Relaxed structures: InAl4P4As

In InAl4P4As, every As atom was replaced by N or Sb. Each began in the structure of InAl4P4As, and the atoms and the lattice relaxed within its symmetry.

InAl4P4As (Imm2), relaxed in PBEsol (VASP):
{"group": "Imm2", "cell": {"a": 3.948, "b": 3.958, "c": 27.951}, "sites": [["Al", "2a", 0, 0, 0.0058], ["Al", "2a", 0, 0, 0.197], ["Al", "2a", 0, 0, 0.6014], ["Al", "2a", 0, 0, 0.7929], ["As", "2b", 0, 0.5, 0.8435], ["In", "2a", 0, 0, 0.403], ["P", "2b", 0, 0.5, 0.0536], ["P", "2b", 0, 0.5, 0.2448], ["P", "2b", 0, 0.5, 0.4587], ["P", "2b", 0, 0.5, 0.6492]]}

InAl4P4As (Imm2), relaxed in SOGGA11 (VASP):
{"group": "Imm2", "cell": {"a": 3.949, "b": 3.96, "c": 28.009}, "sites": [["Al", "2b", 0, 0.5, 0.007], ["Al", "2b", 0, 0.5, 0.1966], ["Al", "2b", 0, 0.5, 0.6018], ["Al", "2b", 0, 0.5, 0.7917], ["As", "2a", 0, 0, 0.842], ["In", "2b", 0, 0.5, 0.403], ["P", "2a", 0, 0, 0.0543], ["P", "2a", 0, 0, 0.244], ["P", "2a", 0, 0, 0.4605], ["P", "2a", 0, 0, 0.6491]]}

InAl4P4N (Imm2), relaxed in PBEsol (VASP):
{"group": "Imm2", "cell": {"a": 3.749, "b": 3.842, "c": 26.472}, "sites": [["Al", "2a", 0, 0, 0.0036], ["Al", "2a", 0, 0, 0.1893], ["Al", "2a", 0, 0, 0.3982], ["Al", "2a", 0, 0, 0.7928], ["In", "2a", 0, 0, 0.6165], ["N", "2b", 0, 0.5, 0.6601], ["P", "2b", 0, 0.5, 0.0544], ["P", "2b", 0, 0.5, 0.2401], ["P", "2b", 0, 0.5, 0.4501], ["P", "2b", 0, 0.5, 0.8448]]}

InAl4P4N (Imm2), relaxed in SOGGA11 (VASP):
{"group": "Imm2", "cell": {"a": 3.75, "b": 3.855, "c": 26.406}, "sites": [["Al", "2b", 0, 0.5, 0.0032], ["Al", "2b", 0, 0.5, 0.1893], ["Al", "2b", 0, 0.5, 0.3979], ["Al", "2b", 0, 0.5, 0.7927], ["In", "2b", 0, 0.5, 0.6178], ["N", "2a", 0, 0, 0.6614], ["P", "2a", 0, 0, 0.0537], ["P", "2a", 0, 0, 0.2398], ["P", "2a", 0, 0, 0.4496], ["P", "2a", 0, 0, 0.8445]]}

InAl4P4Sb (Imm2), relaxed in PBEsol (VASP):
{"group": "Imm2", "cell": {"a": 4.007, "b": 4.03, "c": 28.359}, "sites": [["Al", "2b", 0, 0.5, 0.009], ["Al", "2b", 0, 0.5, 0.1937], ["Al", "2b", 0, 0.5, 0.6014], ["Al", "2b", 0, 0.5, 0.7865], ["In", "2b", 0, 0.5, 0.4096], ["P", "2a", 0, 0, 0.055], ["P", "2a", 0, 0, 0.2398], ["P", "2a", 0, 0, 0.4634], ["P", "2a", 0, 0, 0.6474], ["Sb", "2a", 0, 0, 0.8442]]}

InAl4P4Sb (Imm2), relaxed in SOGGA11 (VASP):
{"group": "Imm2", "cell": {"a": 3.982, "b": 4.039, "c": 28.551}, "sites": [["Al", "2b", 0, 0.5, 0.011], ["Al", "2b", 0, 0.5, 0.1929], ["Al", "2b", 0, 0.5, 0.6019], ["Al", "2b", 0, 0.5, 0.7843], ["In", "2b", 0, 0.5, 0.4109], ["P", "2a", 0, 0, 0.0559], ["P", "2a", 0, 0, 0.2382], ["P", "2a", 0, 0, 0.4657], ["P", "2a", 0, 0, 0.647], ["Sb", "2a", 0, 0, 0.8424]]}

InAl4P4Sb (Imm2), held on the lattice of InAl4P4As, relaxed in r2SCAN (VASP):
{"group": "Imm2", "cell": {"a": 3.949, "b": 3.959, "c": 28.013}, "sites": [["Al", "2a", 0, 0, 0.0091], ["Al", "2a", 0, 0, 0.1936], ["Al", "2a", 0, 0, 0.6014], ["Al", "2a", 0, 0, 0.7862], ["In", "2a", 0, 0, 0.4096], ["P", "2b", 0, 0.5, 0.0552], ["P", "2b", 0, 0.5, 0.2398], ["P", "2b", 0, 0.5, 0.4638], ["P", "2b", 0, 0.5, 0.6475], ["Sb", "2b", 0, 0.5, 0.8439]]}

InAl4P4Sb (Imm2), held on the lattice of InAl4P4As, relaxed in PBEsol (VASP):
{"group": "Imm2", "cell": {"a": 3.948, "b": 3.958, "c": 27.951}, "sites": [["Al", "2a", 0, 0, 0.0091], ["Al", "2a", 0, 0, 0.1936], ["Al", "2a", 0, 0, 0.6013], ["Al", "2a", 0, 0, 0.7862], ["In", "2a", 0, 0, 0.4097], ["P", "2b", 0, 0.5, 0.0551], ["P", "2b", 0, 0.5, 0.2398], ["P", "2b", 0, 0.5, 0.4636], ["P", "2b", 0, 0.5, 0.6474], ["Sb", "2b", 0, 0.5, 0.8442]]}

InAl4P4Sb (Imm2), held on the lattice of InAl4P4As, relaxed in SOGGA11 (VASP):
{"group": "Imm2", "cell": {"a": 3.949, "b": 3.96, "c": 28.008}, "sites": [["Al", "2a", 0, 0, 0.0109], ["Al", "2a", 0, 0, 0.1926], ["Al", "2a", 0, 0, 0.6018], ["Al", "2a", 0, 0, 0.7839], ["In", "2a", 0, 0, 0.4108], ["P", "2b", 0, 0.5, 0.0562], ["P", "2b", 0, 0.5, 0.2382], ["P", "2b", 0, 0.5, 0.466], ["P", "2b", 0, 0.5, 0.6471], ["Sb", "2b", 0, 0.5, 0.8425]]}
